Tetragonal Ni5Ga2Si from first principles

The starting structure is a calculated one from the Alexandria database (agm005962285).

How was it computed?
Our DFT code relaxed the cell in r2SCAN, with our DFT code's soft PAW datasets, plane waves to 500 eV, Gaussian smearing of 0.1 eV. That geometry also served for the hybrid HSE06 (our DFT code). A copy was also relaxed with PBEsol (our DFT code) and the machine-learned potential SevenNet-0.

Computing times, on virtual CPUs of a shared AMD EPYC server
Method | k-points | One run
r2SCAN (our DFT code) | 10×10×10 | 60 s on 1 CPU
r2SCAN (VASP) | 10×10×10 | not given
PBEsol (our DFT code) | 10×10×10 | 43 s on 1 CPU
r2SCAN+rVV10 (our DFT code) | 10×10×10 | 2.5 min on 2 CPUs
HSE06 (our DFT code) | 10×10×10 | 33 s on 16 CPUs
HISS (our DFT code) | 10×10×10 | 33 s on 16 CPUs
SevenNet-0 | n/a | under 1 s on 1 CPU
One run is the wall time to compute the 8-atom cell from scratch, at fixed geometry with those k-points, plus any analysis of its bands, orbitals and charges, which differs between methods.

The properties listed below are for a state with no moment on Ni. HSE06 tends to make a metal's bands too wide and its moments too large, so a GGA is often nearer to measurement. The density of states is a broadened average over interpolated bands, and can be 20% or more from the value at the Fermi level itself.

Where are the atoms?
Tetragonal, I4/mmm (No. 139), with a = 3.641 Å, c = 13.510 Å
Si 2b (0, 0, 1/2)
Ni 2a (0, 0, 0), 8g (0, 1/2, 0.1211)
Ga 4e (0, 0, 0.2442)

What does the calculation predict?
Formation energy (eV/atom): r2SCAN gives −0.344, PBEsol gives −0.416, SevenNet-0 gives −0.399
Volume per atom (Å³): r2SCAN gives 11.19, PBEsol gives 11.14, SevenNet-0 gives 11.59
Bulk modulus (GPa): PBEsol gives 202, SevenNet-0 gives 197
Density of states at E_F (states/eV per atom): r2SCAN gives 0.46, HSE06 gives 0.30, PBEsol gives 0.47
Shear modulus (GPa): PBEsol gives 74, SevenNet-0 gives 41
Debye temperature from elasticity (K): PBEsol gives 440, SevenNet-0 gives 333
Highest phonon at Γ (cm⁻¹): PBEsol gives 305, SevenNet-0 gives 272

It has no band gap in r2SCAN, and the states at the Fermi level are mainly Ni d. It has none in HSE06 or HISS either.

What is known of its stability?
At 0 K, PBEsol finds no imaginary vibration at the zone centre, though SevenNet-0 finds it unstable, with imaginary vibration in a supercell of 32 atoms (down to 32i cm⁻¹).